Relaxed structures: BSe

In a sheet of BSe, one B atom in 32 was replaced by C, Al or Si. All runs used one cell of 64 atoms, in which the atoms and the in-plane lattice relaxed.

A sheet of BSe, relaxed in r2SCAN:
64
Lattice="12.974 0 0 -6.487 11.2358 0 0 0 16.6159" pbc="T T F"
Se -0.01 1.867 6.517
Se 3.233 1.867 6.517
Se 6.477 1.867 6.517
Se 9.72 1.867 6.517
Se -1.632 4.676 6.517
Se 1.611 4.676 6.517
Se 4.855 4.676 6.517
Se 8.098 4.676 6.517
Se -3.254 7.485 6.517
Se -0.01 7.485 6.517
Se 3.233 7.485 6.517
Se 6.477 7.485 6.517
Se -4.876 10.293 6.517
Se -1.632 10.293 6.517
Se 1.611 10.293 6.517
Se 4.855 10.293 6.517
B 1.611 2.803 7.453
B 4.855 2.803 7.453
B 8.098 2.803 7.453
B 11.342 2.803 7.453
B -0.01 5.612 7.453
B 3.233 5.612 7.453
B 6.477 5.612 7.453
B 9.72 5.612 7.453
B -1.632 8.421 7.453
B 1.611 8.421 7.453
B 4.855 8.421 7.453
B 8.098 8.421 7.453
B -3.254 11.23 7.453
B -0.01 11.23 7.453
B 3.233 11.23 7.453
B 6.477 11.23 7.453
B 1.611 2.803 9.163
B 4.855 2.803 9.163
B 8.098 2.803 9.163
B 11.342 2.803 9.163
B -0.01 5.612 9.163
B 3.233 5.612 9.163
B 6.477 5.612 9.163
B 9.72 5.612 9.163
B -1.632 8.421 9.163
B 1.611 8.421 9.163
B 4.855 8.421 9.163
B 8.098 8.421 9.163
B -3.254 11.23 9.163
B -0.01 11.23 9.163
B 3.233 11.23 9.163
B 6.477 11.23 9.163
Se -0.01 1.867 10.099
Se 3.233 1.867 10.099
Se 6.477 1.867 10.099
Se 9.72 1.867 10.099
Se -1.632 4.676 10.099
Se 1.611 4.676 10.099
Se 4.855 4.676 10.099
Se 8.098 4.676 10.099
Se -3.254 7.485 10.099
Se -0.01 7.485 10.099
Se 3.233 7.485 10.099
Se 6.477 7.485 10.099
Se -4.876 10.293 10.099
Se -1.632 10.293 10.099
Se 1.611 10.293 10.099
Se 4.855 10.293 10.099

A sheet of BSe, relaxed in PBEsol:
64
Lattice="12.883 0 0 -6.4415 11.157 0 0 0 16.6159" pbc="T T F"
Se -0.01 1.853 6.516
Se 3.21 1.853 6.516
Se 6.431 1.853 6.516
Se 9.652 1.853 6.516
Se -1.621 4.643 6.516
Se 1.6 4.643 6.516
Se 4.821 4.643 6.516
Se 8.041 4.643 6.516
Se -3.231 7.432 6.516
Se -0.01 7.432 6.516
Se 3.21 7.432 6.516
Se 6.431 7.432 6.516
Se -4.842 10.221 6.516
Se -1.621 10.221 6.516
Se 1.6 10.221 6.516
Se 4.821 10.221 6.516
B 1.6 2.783 7.454
B 4.821 2.783 7.454
B 8.041 2.783 7.454
B 11.262 2.783 7.454
B -0.01 5.572 7.454
B 3.21 5.573 7.454
B 6.431 5.572 7.454
B 9.652 5.572 7.454
B -1.621 8.362 7.454
B 1.6 8.362 7.454
B 4.821 8.362 7.454
B 8.041 8.362 7.454
B -3.231 11.151 7.454
B -0.01 11.151 7.454
B 3.21 11.151 7.454
B 6.431 11.151 7.454
B 1.6 2.783 9.161
B 4.821 2.783 9.161
B 8.041 2.783 9.161
B 11.262 2.783 9.161
B -0.01 5.572 9.161
B 3.21 5.573 9.161
B 6.431 5.572 9.161
B 9.652 5.572 9.161
B -1.621 8.362 9.161
B 1.6 8.362 9.161
B 4.821 8.362 9.161
B 8.041 8.362 9.161
B -3.231 11.151 9.161
B -0.01 11.151 9.161
B 3.21 11.151 9.161
B 6.431 11.151 9.161
Se -0.01 1.853 10.099
Se 3.21 1.853 10.099
Se 6.431 1.853 10.099
Se 9.652 1.853 10.099
Se -1.621 4.643 10.099
Se 1.6 4.643 10.099
Se 4.821 4.643 10.099
Se 8.041 4.643 10.099
Se -3.231 7.432 10.099
Se -0.01 7.432 10.099
Se 3.21 7.432 10.099
Se 6.431 7.432 10.099
Se -4.842 10.221 10.099
Se -1.621 10.221 10.099
Se 1.6 10.221 10.099
Se 4.821 10.221 10.099

A sheet of BSe, relaxed in r2SCAN+D3(BJ)-ATM:
64
Lattice="12.9414 0 0 -6.4707 11.2075 0 0 0 16.6159" pbc="T T F"
Se -0.01 1.862 6.518
Se 3.225 1.862 6.518
Se 6.46 1.862 6.518
Se 9.696 1.862 6.518
Se -1.628 4.664 6.518
Se 1.607 4.664 6.518
Se 4.843 4.664 6.518
Se 8.078 4.664 6.518
Se -3.246 7.466 6.518
Se -0.01 7.466 6.518
Se 3.225 7.466 6.518
Se 6.46 7.466 6.518
Se -4.863 10.268 6.518
Se -1.628 10.268 6.518
Se 1.607 10.268 6.518
Se 4.843 10.268 6.518
B 1.607 2.796 7.453
B 4.843 2.796 7.453
B 8.078 2.796 7.453
B 11.313 2.796 7.453
B -0.01 5.598 7.453
B 3.225 5.598 7.453
B 6.46 5.598 7.453
B 9.696 5.598 7.453
B -1.628 8.4 7.453
B 1.607 8.4 7.453
B 4.843 8.4 7.453
B 8.078 8.4 7.453
B -3.246 11.202 7.453
B -0.01 11.202 7.453
B 3.225 11.202 7.453
B 6.46 11.202 7.453
B 1.607 2.796 9.162
B 4.843 2.796 9.162
B 8.078 2.796 9.162
B 11.313 2.796 9.162
B -0.01 5.598 9.162
B 3.225 5.598 9.162
B 6.46 5.598 9.162
B 9.696 5.598 9.162
B -1.628 8.4 9.162
B 1.607 8.4 9.162
B 4.843 8.4 9.162
B 8.078 8.4 9.162
B -3.246 11.202 9.162
B -0.01 11.202 9.162
B 3.225 11.202 9.162
B 6.46 11.202 9.162
Se -0.01 1.862 10.097
Se 3.225 1.862 10.097
Se 6.46 1.862 10.097
Se 9.696 1.862 10.097
Se -1.628 4.664 10.097
Se 1.607 4.664 10.097
Se 4.843 4.664 10.097
Se 8.078 4.664 10.097
Se -3.246 7.466 10.097
Se -0.01 7.466 10.097
Se 3.225 7.466 10.097
Se 6.46 7.466 10.097
Se -4.863 10.268 10.097
Se -1.628 10.268 10.097
Se 1.607 10.268 10.097
Se 4.843 10.268 10.097

A sheet of BSe, relaxed in HSE06:
64
Lattice="12.9174 0 0 -6.4587 11.1868 0 0 0 16.6159" pbc="T T F"
Se -0.01 1.858 6.526
Se 3.219 1.858 6.526
Se 6.448 1.858 6.526
Se 9.678 1.858 6.526
Se -1.625 4.655 6.526
Se 1.604 4.655 6.526
Se 4.834 4.655 6.526
Se 8.063 4.655 6.526
Se -3.24 7.452 6.526
Se -0.01 7.452 6.526
Se 3.219 7.452 6.526
Se 6.448 7.452 6.526
Se -4.854 10.249 6.526
Se -1.625 10.249 6.526
Se 1.604 10.249 6.526
Se 4.834 10.249 6.526
B 1.604 2.791 7.452
B 4.834 2.791 7.452
B 8.063 2.791 7.452
B 11.292 2.791 7.452
B -0.01 5.587 7.452
B 3.219 5.587 7.452
B 6.448 5.587 7.452
B 9.678 5.587 7.452
B -1.625 8.384 7.452
B 1.604 8.384 7.452
B 4.834 8.384 7.452
B 8.063 8.384 7.452
B -3.24 11.181 7.452
B -0.01 11.181 7.452
B 3.219 11.181 7.452
B 6.448 11.181 7.452
B 1.604 2.791 9.164
B 4.834 2.791 9.164
B 8.063 2.791 9.164
B 11.292 2.791 9.164
B -0.01 5.587 9.164
B 3.219 5.587 9.164
B 6.448 5.587 9.164
B 9.678 5.587 9.164
B -1.625 8.384 9.164
B 1.604 8.384 9.164
B 4.834 8.384 9.164
B 8.063 8.384 9.164
B -3.24 11.181 9.164
B -0.01 11.181 9.164
B 3.219 11.181 9.164
B 6.448 11.181 9.164
Se -0.01 1.858 10.09
Se 3.219 1.858 10.09
Se 6.448 1.858 10.09
Se 9.678 1.858 10.09
Se -1.625 4.655 10.09
Se 1.604 4.655 10.09
Se 4.834 4.655 10.09
Se 8.063 4.655 10.09
Se -3.24 7.452 10.09
Se -0.01 7.452 10.09
Se 3.219 7.452 10.09
Se 6.448 7.452 10.09
Se -4.854 10.249 10.09
Se -1.625 10.249 10.09
Se 1.604 10.249 10.09
Se 4.834 10.249 10.09

A sheet of BSe, relaxed in HSE03:
64
Lattice="12.9273 0 0 -6.4637 11.1954 0 0 0 16.6159" pbc="T T F"
Se -0.01 1.86 6.524
Se 3.221 1.86 6.524
Se 6.453 1.86 6.524
Se 9.685 1.86 6.524
Se -1.626 4.659 6.524
Se 1.605 4.659 6.524
Se 4.837 4.659 6.524
Se 8.069 4.659 6.524
Se -3.242 7.458 6.524
Se -0.01 7.458 6.524
Se 3.221 7.458 6.524
Se 6.453 7.458 6.524
Se -4.858 10.256 6.524
Se -1.626 10.256 6.524
Se 1.605 10.256 6.524
Se 4.837 10.256 6.524
B 1.605 2.793 7.452
B 4.837 2.793 7.452
B 8.069 2.793 7.452
B 11.301 2.793 7.452
B -0.01 5.592 7.452
B 3.221 5.592 7.452
B 6.453 5.592 7.452
B 9.685 5.592 7.452
B -1.626 8.391 7.452
B 1.605 8.391 7.452
B 4.837 8.391 7.452
B 8.069 8.391 7.452
B -3.242 11.189 7.452
B -0.01 11.189 7.452
B 3.221 11.189 7.452
B 6.453 11.189 7.452
B 1.605 2.793 9.164
B 4.837 2.793 9.164
B 8.069 2.793 9.164
B 11.301 2.793 9.164
B -0.01 5.592 9.164
B 3.221 5.592 9.164
B 6.453 5.592 9.164
B 9.685 5.592 9.164
B -1.626 8.391 9.164
B 1.605 8.391 9.164
B 4.837 8.391 9.164
B 8.069 8.391 9.164
B -3.242 11.189 9.164
B -0.01 11.189 9.164
B 3.221 11.189 9.164
B 6.453 11.189 9.164
Se -0.01 1.86 10.091
Se 3.221 1.86 10.091
Se 6.453 1.86 10.091
Se 9.685 1.86 10.091
Se -1.626 4.659 10.091
Se 1.605 4.659 10.091
Se 4.837 4.659 10.091
Se 8.069 4.659 10.091
Se -3.242 7.458 10.091
Se -0.01 7.458 10.091
Se 3.221 7.458 10.091
Se 6.453 7.458 10.091
Se -4.858 10.256 10.091
Se -1.626 10.256 10.091
Se 1.605 10.256 10.091
Se 4.837 10.256 10.091

C substituting for B in a sheet of BSe, 1 in 32, spin-polarized, relaxed in r2SCAN:
64
Lattice="12.979 0 0 -6.4895 11.2401 0 0 0 16.6159" pbc="T T F"
Se 6.471 1.867 6.513
Se 9.731 1.867 6.513
Se -1.631 4.676 6.521
Se 4.855 4.676 6.521
Se 8.101 4.677 6.515
Se -3.255 7.488 6.515
Se -0.007 7.481 6.513
Se 3.23 7.481 6.513
Se 6.479 7.488 6.515
Se -4.878 10.3 6.521
Se -1.636 10.304 6.513
Se 1.612 10.297 6.515
Se 4.86 10.304 6.513
Se -0.009 1.868 6.558
Se 3.233 1.868 6.558
Se 1.612 4.675 6.558
B 8.101 2.803 7.448
B -1.632 8.424 7.448
B 1.612 8.422 7.45
B 4.856 8.424 7.448
B -0.012 11.235 7.45
B 3.236 11.235 7.45
B 3.233 0 7.46
B 12.97 0 7.46
C 1.612 2.804 7.484
B 4.851 2.803 7.46
B 11.352 2.803 7.46
B -0.006 5.61 7.46
B 3.23 5.61 7.46
B 6.481 5.615 7.45
B 9.722 5.615 7.45
B 8.101 8.422 7.45
B 1.612 2.804 9.107
B 4.86 2.804 9.166
B 8.101 2.804 9.159
B 11.343 2.804 9.166
B -0.012 5.617 9.166
B 3.236 5.617 9.166
B 6.481 5.615 9.161
B 9.722 5.615 9.161
B -1.633 8.424 9.159
B 1.612 8.424 9.16
B 4.857 8.424 9.159
B 8.101 8.422 9.161
B -3.253 11.231 9.166
B -0.01 11.234 9.16
B 3.234 11.234 9.16
B 6.477 11.231 9.166
Se 0.003 1.875 10.071
Se 3.221 1.875 10.071
Se 6.48 1.866 10.099
Se 9.723 1.866 10.099
Se -1.634 4.678 10.1
Se 1.612 4.662 10.071
Se 4.858 4.678 10.1
Se 8.101 4.677 10.097
Se -3.255 7.487 10.097
Se -0.01 7.489 10.099
Se 3.233 7.489 10.099
Se 6.479 7.487 10.097
Se -4.878 10.296 10.1
Se -1.631 10.297 10.099
Se 1.612 10.297 10.096
Se 4.855 10.297 10.099

C substituting for B in a sheet of BSe, 1 in 32, spin-polarized, relaxed in PBEsol:
64
Lattice="12.8865 0 0 -6.4432 11.16 0 0 0 16.6159" pbc="T T F"
Se 6.423 1.853 6.512
Se 9.664 1.853 6.512
Se -1.621 4.644 6.521
Se 4.821 4.644 6.521
Se 8.044 4.644 6.513
Se -3.232 7.434 6.513
Se -0.005 7.426 6.512
Se 3.205 7.426 6.512
Se 6.433 7.434 6.513
Se -4.843 10.225 6.521
Se -1.625 10.233 6.512
Se 1.6 10.224 6.514
Se 4.826 10.233 6.512
Se 0.001 1.86 6.563
Se 3.2 1.86 6.563
Se 1.6 4.631 6.563
B 8.044 2.784 7.448
B -1.621 8.364 7.448
B 4.822 8.364 7.448
B 3.207 -0.001 7.464
B 12.88 -0.001 7.464
C 1.6 2.784 7.487
B 4.815 2.785 7.464
B 11.272 2.785 7.464
B -0.008 5.568 7.464
B 3.209 5.568 7.464
B 6.435 5.575 7.452
B 9.652 5.575 7.452
B 1.6 8.362 7.451
B 8.044 8.361 7.452
B -0.012 11.155 7.451
B 3.213 11.155 7.451
B 1.6 2.784 9.1
B 4.825 2.784 9.166
B 8.044 2.784 9.156
B 11.263 2.784 9.166
B -0.012 5.576 9.166
B 3.212 5.576 9.166
B 6.435 5.575 9.159
B 9.653 5.575 9.159
B -1.621 8.364 9.156
B 1.6 8.364 9.158
B 4.822 8.364 9.156
B 8.044 8.362 9.159
B -3.231 11.152 9.166
B -0.01 11.154 9.158
B 3.211 11.154 9.158
B 6.432 11.152 9.166
Se 0.004 1.862 10.071
Se 3.197 1.862 10.071
Se 6.435 1.852 10.098
Se 9.653 1.852 10.098
Se -1.623 4.645 10.101
Se 1.6 4.628 10.071
Se 4.824 4.645 10.101
Se 8.044 4.643 10.097
Se -3.231 7.434 10.097
Se -0.01 7.436 10.098
Se 3.211 7.436 10.098
Se 6.432 7.434 10.097
Se -4.843 10.222 10.101
Se -1.619 10.223 10.098
Se 1.6 10.224 10.096
Se 4.82 10.223 10.098

C substituting for B in a sheet of BSe, 1 in 32, spin-polarized, relaxed in r2SCAN+D3(BJ)-ATM:
64
Lattice="12.9459 0 0 -6.473 11.2115 0 0 0 16.6159" pbc="T T F"
Se 6.455 1.862 6.515
Se 9.707 1.862 6.515
Se -1.627 4.664 6.523
Se 4.843 4.664 6.523
Se 8.081 4.665 6.516
Se -3.246 7.469 6.516
Se -0.006 7.462 6.515
Se 3.222 7.462 6.515
Se 6.462 7.469 6.516
Se -4.865 10.273 6.523
Se -1.632 10.278 6.515
Se 1.608 10.271 6.517
Se 4.848 10.278 6.515
Se -0.009 1.863 6.56
Se 3.225 1.863 6.56
Se 1.608 4.664 6.56
B 8.081 2.796 7.449
B -1.628 8.403 7.449
B 4.844 8.403 7.449
B 3.224 -0.001 7.461
B 12.937 -0.001 7.461
C 1.608 2.797 7.485
B 4.839 2.796 7.461
B 11.323 2.796 7.461
B -0.007 5.595 7.461
B 3.222 5.595 7.461
B 6.464 5.601 7.451
B 9.697 5.601 7.451
B 1.608 8.401 7.45
B 8.081 8.401 7.451
B -0.012 11.206 7.45
B 3.228 11.206 7.45
B 1.608 2.797 9.106
B 4.848 2.797 9.165
B 8.081 2.797 9.158
B 11.314 2.797 9.165
B -0.012 5.603 9.165
B 3.228 5.603 9.165
B 6.464 5.601 9.16
B 9.697 5.601 9.16
B -1.629 8.403 9.158
B 1.608 8.403 9.159
B 4.844 8.403 9.158
B 8.081 8.401 9.16
B -3.245 11.203 9.165
B -0.01 11.205 9.159
B 3.226 11.205 9.159
B 6.461 11.203 9.165
Se 0.003 1.87 10.069
Se 3.213 1.87 10.069
Se 6.464 1.861 10.097
Se 9.698 1.861 10.097
Se 1.608 4.65 10.069
Se -1.63 4.666 10.099
Se 4.846 4.666 10.099
Se 8.081 4.665 10.096
Se -3.247 7.468 10.096
Se -0.01 7.47 10.097
Se 3.225 7.47 10.097
Se 6.462 7.468 10.096
Se -4.865 10.269 10.099
Se -1.627 10.271 10.097
Se 1.608 10.271 10.095
Se 4.842 10.271 10.097

C substituting for B in a sheet of BSe, 1 in 32, spin-polarized, relaxed in HSE06:
64
Lattice="12.9203 0 0 -6.4602 11.1893 0 0 0 16.6159" pbc="T T F"
Se 6.441 1.859 6.522
Se 9.688 1.859 6.522
Se -1.624 4.656 6.53
Se 4.834 4.656 6.53
Se 8.065 4.656 6.523
Se -0.006 7.446 6.522
Se 3.215 7.446 6.522
Se -3.24 7.454 6.523
Se 6.449 7.454 6.523
Se -4.856 10.252 6.53
Se -1.63 10.258 6.522
Se 1.605 10.251 6.523
Se 4.839 10.258 6.522
Se -0.003 1.863 6.569
Se 3.212 1.863 6.569
Se 1.605 4.647 6.569
B 8.065 2.791 7.447
B 6.452 5.59 7.45
B 9.678 5.59 7.45
B -1.625 8.386 7.447
B 1.605 8.384 7.448
B 4.834 8.386 7.447
B 8.065 8.384 7.45
B -0.012 11.184 7.448
B 3.221 11.184 7.448
C 1.605 2.791 7.475
B 4.829 2.792 7.46
B 11.301 2.792 7.46
B -0.008 5.583 7.46
B 3.217 5.583 7.46
B -3.244 11.188 7.46
B 6.453 11.188 7.46
B 1.605 2.791 9.101
B 4.838 2.792 9.168
B 8.065 2.791 9.16
B 11.292 2.792 9.168
B -0.012 5.591 9.168
B 3.222 5.591 9.168
B 6.451 5.59 9.162
B 9.678 5.59 9.162
B -1.626 8.386 9.16
B 1.605 8.386 9.161
B 4.835 8.386 9.16
B 8.065 8.384 9.162
B -3.239 11.18 9.168
B -0.01 11.183 9.161
B 3.22 11.183 9.161
B 6.448 11.18 9.168
Se 0.004 1.867 10.061
Se 3.205 1.867 10.061
Se 6.451 1.857 10.09
Se 9.679 1.857 10.09
Se 1.605 4.639 10.061
Se -1.627 4.657 10.092
Se 4.837 4.657 10.092
Se 8.065 4.656 10.089
Se -3.24 7.454 10.089
Se -0.009 7.455 10.09
Se 3.219 7.455 10.09
Se 6.449 7.454 10.089
Se -4.856 10.249 10.092
Se -1.623 10.251 10.09
Se 1.605 10.251 10.087
Se 4.833 10.251 10.09

C substituting for B in a sheet of BSe, 1 in 32, spin-polarized, relaxed in HSE03:
64
Lattice="12.9303 0 0 -6.4652 11.198 0 0 0 16.6159" pbc="T T F"
Se 6.446 1.86 6.521
Se 9.696 1.86 6.521
Se -1.625 4.659 6.529
Se 4.837 4.659 6.529
Se 8.071 4.659 6.522
Se -3.243 7.459 6.522
Se -0.006 7.452 6.521
Se 3.217 7.452 6.521
Se 6.454 7.459 6.522
Se -4.859 10.26 6.529
Se -1.631 10.267 6.521
Se 1.606 10.259 6.522
Se 4.843 10.267 6.521
Se -0.002 1.865 6.568
Se 3.214 1.865 6.568
Se 1.606 4.651 6.568
B 8.071 2.793 7.447
B 6.457 5.594 7.45
B 9.685 5.594 7.45
B -1.626 8.393 7.447
B 1.606 8.39 7.449
B 4.838 8.393 7.447
B 8.071 8.39 7.45
B -0.012 11.193 7.449
B 3.224 11.193 7.449
C 1.606 2.793 7.476
B 4.833 2.794 7.461
B 11.309 2.794 7.461
B -0.008 5.588 7.461
B 3.22 5.588 7.461
B -3.246 11.197 7.461
B 6.458 11.197 7.461
B 1.606 2.793 9.101
B 4.842 2.794 9.168
B 8.071 2.794 9.16
B 11.3 2.794 9.168
B -0.012 5.596 9.168
B 3.224 5.596 9.168
B 6.457 5.594 9.162
B 9.685 5.594 9.162
B -1.627 8.392 9.16
B 1.606 8.393 9.161
B 4.838 8.392 9.16
B 8.071 8.39 9.162
B -3.242 11.189 9.168
B -0.01 11.192 9.161
B 3.222 11.192 9.161
B 6.453 11.189 9.168
Se 0.005 1.869 10.062
Se 3.207 1.869 10.062
Se 6.456 1.859 10.091
Se 9.686 1.859 10.091
Se 1.606 4.643 10.062
Se -1.629 4.661 10.094
Se 4.84 4.661 10.094
Se 8.071 4.659 10.09
Se -3.243 7.46 10.09
Se -0.009 7.461 10.091
Se 3.221 7.461 10.091
Se 6.454 7.46 10.09
Se -4.859 10.257 10.094
Se -1.625 10.259 10.091
Se 1.606 10.259 10.088
Se 4.836 10.259 10.091

Al substituting for B in a sheet of BSe, 1 in 32, relaxed in r2SCAN:
64
Lattice="13.0411 0 0 -6.5206 11.2939 0 0 0 16.6159" pbc="T T F"
Se -0.206 1.763 6.34
Se 3.445 1.763 6.34
Se 1.62 4.925 6.34
Se 6.548 1.883 6.536
Se 9.733 1.883 6.536
Se -1.642 4.701 6.513
Se 4.881 4.701 6.513
Se 8.14 4.697 6.524
Se -3.269 7.524 6.524
Se 6.508 7.524 6.524
Se -0.035 7.553 6.536
Se 3.274 7.553 6.536
Se -4.901 10.345 6.513
Se -1.627 10.311 6.536
Se 1.62 10.347 6.531
Se 4.867 10.311 6.536
Al 1.62 2.817 7.386
B 4.907 2.8 7.431
B 11.374 2.8 7.431
B -0.009 5.673 7.431
B 3.248 5.673 7.431
B -3.242 11.273 7.431
B 6.481 11.273 7.431
B 8.14 2.816 7.474
B 6.512 5.642 7.451
B 9.768 5.642 7.451
B -1.639 8.465 7.474
B 1.62 8.47 7.465
B 4.879 8.465 7.474
B 8.14 8.462 7.451
B -0.006 11.285 7.465
B 3.245 11.285 7.465
B 3.255 0.003 9.153
B 13.025 0.003 9.153
B 4.874 2.808 9.153
B 8.14 2.821 9.179
B 11.406 2.808 9.153
B 0 5.641 9.153
B 3.239 5.641 9.153
B 6.511 5.641 9.162
B 9.77 5.641 9.162
B -1.644 8.462 9.179
B 1.62 8.467 9.176
B 4.883 8.462 9.179
B 8.14 8.463 9.162
B -0.009 11.287 9.176
B 3.248 11.287 9.176
B 1.62 2.817 9.424
Se 6.509 1.879 10.103
Se 9.772 1.879 10.103
Se -1.635 4.696 10.077
Se 4.874 4.696 10.077
Se 8.14 4.703 10.104
Se -3.274 7.521 10.104
Se -0.012 7.521 10.103
Se 3.252 7.521 10.103
Se 6.513 7.521 10.104
Se -1.644 10.346 10.103
Se 1.62 10.347 10.112
Se 4.883 10.346 10.103
Se -4.901 10.353 10.077
Se -0.054 1.851 10.173
Se 3.293 1.851 10.173
Se 1.62 4.75 10.173

Al substituting for B in a sheet of BSe, 1 in 32, relaxed in PBEsol:
64
Lattice="12.9464 0 0 -6.4732 11.2119 0 0 0 16.6159" pbc="T T F"
Se -0.207 1.749 6.332
Se 3.423 1.749 6.332
Se 1.608 4.892 6.332
Se 6.499 1.87 6.536
Se 9.663 1.87 6.536
Se -1.629 4.665 6.514
Se 4.844 4.665 6.514
Se 8.081 4.662 6.523
Se -3.244 7.47 6.523
Se -0.035 7.496 6.536
Se 3.251 7.496 6.536
Se 6.46 7.47 6.523
Se -1.617 10.237 6.536
Se 4.833 10.237 6.536
Se -4.865 10.272 6.514
Se 1.608 10.272 6.529
Al 1.608 2.797 7.418
B 4.866 2.78 7.432
B 11.296 2.78 7.432
B -0.006 5.627 7.432
B 3.222 5.627 7.432
B -3.221 11.196 7.432
B 6.437 11.196 7.432
B 8.081 2.797 7.475
B 6.464 5.601 7.452
B 9.698 5.601 7.452
B -1.629 8.403 7.475
B 1.608 8.407 7.464
B 4.845 8.403 7.475
B 8.081 8.402 7.452
B -0.007 11.204 7.464
B 3.223 11.204 7.464
B 3.23 0.005 9.149
B 12.932 0.005 9.149
B 4.837 2.788 9.149
B 11.325 2.788 9.149
B 0.001 5.598 9.149
B 3.214 5.598 9.149
B 8.081 2.801 9.176
B 6.464 5.6 9.159
B 9.699 5.6 9.159
B -1.632 8.401 9.176
B 1.608 8.405 9.171
B 4.848 8.401 9.176
B 8.081 8.402 9.159
B -0.009 11.205 9.171
B 3.225 11.205 9.171
B 1.608 2.797 9.456
Se 6.461 1.866 10.101
Se 9.701 1.866 10.101
Se -1.622 4.662 10.076
Se 4.838 4.662 10.076
Se 8.081 4.67 10.103
Se -3.25 7.467 10.103
Se -0.012 7.465 10.101
Se 3.228 7.465 10.101
Se 6.466 7.467 10.103
Se -4.865 10.279 10.076
Se -1.632 10.272 10.101
Se 1.608 10.272 10.109
Se 4.848 10.272 10.101
Se -0.061 1.833 10.182
Se 3.277 1.833 10.182
Se 1.608 4.724 10.182

Al substituting for B in a sheet of BSe, 1 in 32, relaxed in r2SCAN+D3(BJ)-ATM:
64
Lattice="13.0077 0 0 -6.5039 11.265 0 0 0 16.6159" pbc="T T F"
Se -0.204 1.76 6.341
Se 3.435 1.76 6.341
Se 1.615 4.911 6.341
Se 6.531 1.878 6.538
Se 9.708 1.878 6.538
Se -1.638 4.689 6.515
Se 4.869 4.689 6.515
Se 8.119 4.685 6.526
Se -3.26 7.505 6.526
Se -0.035 7.533 6.538
Se 3.266 7.533 6.538
Se 6.491 7.505 6.526
Se -4.888 10.319 6.515
Se -1.623 10.285 6.538
Se 1.615 10.32 6.533
Se 4.854 10.285 6.538
Al 1.615 2.81 7.391
B 4.893 2.793 7.432
B 11.345 2.793 7.432
B -0.008 5.658 7.432
B 3.239 5.658 7.432
B -3.234 11.245 7.432
B 6.465 11.245 7.432
B 8.119 2.809 7.475
B 6.495 5.628 7.452
B 9.743 5.628 7.452
B -1.635 8.443 7.475
B 1.615 8.448 7.465
B 4.866 8.443 7.475
B 8.119 8.44 7.452
B -0.006 11.256 7.465
B 3.237 11.256 7.465
B 3.247 0.004 9.152
B 12.992 0.004 9.152
B 4.861 2.801 9.152
B 8.119 2.814 9.178
B 11.377 2.801 9.152
B 0.001 5.626 9.152
B 3.23 5.626 9.152
B 6.494 5.627 9.161
B 9.744 5.627 9.161
B -1.64 8.441 9.178
B 1.615 8.445 9.174
B 4.871 8.441 9.178
B 8.119 8.442 9.161
B -0.009 11.258 9.174
B 3.24 11.258 9.174
B 1.615 2.81 9.426
Se 6.492 1.874 10.101
Se 9.747 1.874 10.101
Se -1.631 4.684 10.075
Se 4.862 4.684 10.075
Se 8.119 4.691 10.102
Se -3.266 7.502 10.102
Se -0.012 7.501 10.101
Se 3.243 7.501 10.101
Se 6.497 7.502 10.102
Se -4.888 10.327 10.075
Se -1.64 10.32 10.101
Se 1.615 10.32 10.11
Se 4.87 10.32 10.101
Se -0.054 1.846 10.172
Se 3.285 1.846 10.172
Se 1.615 4.738 10.172

Al substituting for B in a sheet of BSe, 1 in 32, relaxed in HSE06:
64
Lattice="12.9832 0 0 -6.4916 11.2438 0 0 0 16.6159" pbc="T T F"
Se -0.208 1.754 6.344
Se 3.433 1.754 6.344
Se 1.612 4.908 6.344
Se 6.518 1.874 6.545
Se 9.69 1.874 6.545
Se -1.634 4.679 6.523
Se 4.859 4.679 6.523
Se 8.104 4.676 6.533
Se -3.254 7.491 6.533
Se -0.035 7.519 6.545
Se 3.259 7.519 6.545
Se 6.479 7.491 6.533
Se -4.879 10.3 6.523
Se -1.62 10.265 6.545
Se 1.612 10.301 6.539
Se 4.845 10.265 6.545
Al 1.612 2.805 7.398
B 4.884 2.787 7.43
B 11.324 2.787 7.43
B -0.008 5.647 7.43
B 3.233 5.647 7.43
B 6.483 5.617 7.45
B 9.725 5.617 7.45
B 8.104 8.425 7.45
B -3.228 11.224 7.43
B 6.453 11.224 7.43
B 8.104 2.805 7.473
B -1.633 8.427 7.473
B 1.612 8.432 7.463
B 4.858 8.427 7.473
B -0.006 11.235 7.463
B 3.231 11.235 7.463
B 3.241 0.005 9.153
B 12.968 0.005 9.153
B 4.852 2.795 9.153
B 8.104 2.809 9.18
B 11.356 2.795 9.153
B 0.001 5.615 9.153
B 3.224 5.615 9.153
B 6.482 5.616 9.163
B 9.726 5.616 9.163
B -1.637 8.425 9.18
B 1.612 8.429 9.176
B 4.862 8.425 9.18
B 8.104 8.426 9.163
B -0.009 11.237 9.176
B 3.234 11.237 9.176
B 1.612 2.805 9.436
Se 6.48 1.871 10.093
Se 9.728 1.871 10.093
Se -1.627 4.675 10.068
Se 4.852 4.675 10.068
Se 8.104 4.683 10.095
Se -3.26 7.488 10.095
Se -0.012 7.487 10.093
Se 3.237 7.487 10.093
Se 6.484 7.488 10.095
Se -4.879 10.308 10.068
Se -1.637 10.301 10.093
Se 1.612 10.301 10.102
Se 4.861 10.301 10.093
Se -0.056 1.841 10.167
Se 3.281 1.841 10.167
Se 1.612 4.732 10.167
